Relaxed structures: Ba2CdSe2F2

In Ba2CdSe2F2, every Ba atom was replaced by Ca or Sr. Each began in the structure of Ba2CdSe2F2, and the atoms and the lattice relaxed within its symmetry.

Ba2CdSe2F2 (P-4m2), relaxed in LDA (SIESTA):
{"group": "P-4m2", "cell": {"a": 4.223, "c": 9.215}, "sites": [["Ba", "2g", 0, 0.5, 0.3378], ["Cd", "1a", 0, 0, 0], ["F", "1c", 0.5, 0.5, 0.5], ["F", "1d", 0, 0, 0.5], ["Se", "2g", 0, 0.5, 0.8245]]}

Ca2CdSe2F2 (P-4m2), relaxed in PBEsol (our DFT code):
{"group": "P-4m2", "cell": {"a": 3.873, "c": 9.085}, "sites": [["Ca", "2g", 0, 0.5, 0.3576], ["Cd", "1a", 0, 0, 0], ["F", "1c", 0.5, 0.5, 0.5], ["F", "1d", 0, 0, 0.5], ["Se", "2g", 0, 0.5, 0.8029]]}

Ca2CdSe2F2 (P-4m2), relaxed in LDA (SIESTA):
{"group": "P-4m2", "cell": {"a": 3.827, "c": 8.975}, "sites": [["Ca", "2g", 0, 0.5, 0.358], ["Cd", "1a", 0, 0, 0], ["F", "1c", 0.5, 0.5, 0.5], ["F", "1d", 0, 0, 0.5], ["Se", "2g", 0, 0.5, 0.7994]]}

Sr2CdSe2F2 (P-4m2), relaxed in PBEsol (our DFT code):
{"group": "P-4m2", "cell": {"a": 4.052, "c": 9.233}, "sites": [["Cd", "1a", 0, 0, 0], ["F", "1c", 0.5, 0.5, 0.5], ["F", "1d", 0, 0, 0.5], ["Se", "2g", 0, 0.5, 0.8145], ["Sr", "2g", 0, 0.5, 0.3486]]}

Sr2CdSe2F2 (P-4m2), relaxed in LDA (SIESTA):
{"group": "P-4m2", "cell": {"a": 4.016, "c": 9.102}, "sites": [["Cd", "1a", 0, 0, 0], ["F", "1c", 0.5, 0.5, 0.5], ["F", "1d", 0, 0, 0.5], ["Se", "2g", 0, 0.5, 0.8114], ["Sr", "2g", 0, 0.5, 0.3485]]}

Sr2CdSe2F2 (P-4m2), held on the lattice of Ba2CdSe2F2, relaxed in r2SCAN (our DFT code):
{"group": "P-4m2", "cell": {"a": 4.29, "c": 9.551}, "sites": [["Cd", "1a", 0, 0, 0], ["F", "1c", 0.5, 0.5, 0.5], ["F", "1d", 0, 0, 0.5], ["Se", "2g", 0, 0.5, 0.8174], ["Sr", "2g", 0, 0.5, 0.3554]]}

Sr2CdSe2F2 (P-4m2), held on the lattice of Ba2CdSe2F2, relaxed in PBEsol (our DFT code):
{"group": "P-4m2", "cell": {"a": 4.243, "c": 9.414}, "sites": [["Cd", "1a", 0, 0, 0], ["F", "1c", 0.5, 0.5, 0.5], ["F", "1d", 0, 0, 0.5], ["Se", "2g", 0, 0.5, 0.8171], ["Sr", "2g", 0, 0.5, 0.3541]]}

Sr2CdSe2F2 (P-4m2), held on the lattice of Ba2CdSe2F2, relaxed in LDA (SIESTA):
{"group": "P-4m2", "cell": {"a": 4.223, "c": 9.216}, "sites": [["Cd", "1a", 0, 0, 0], ["F", "1c", 0.5, 0.5, 0.5], ["F", "1d", 0, 0, 0.5], ["Se", "2g", 0, 0.5, 0.8131], ["Sr", "2g", 0, 0.5, 0.3547]]}
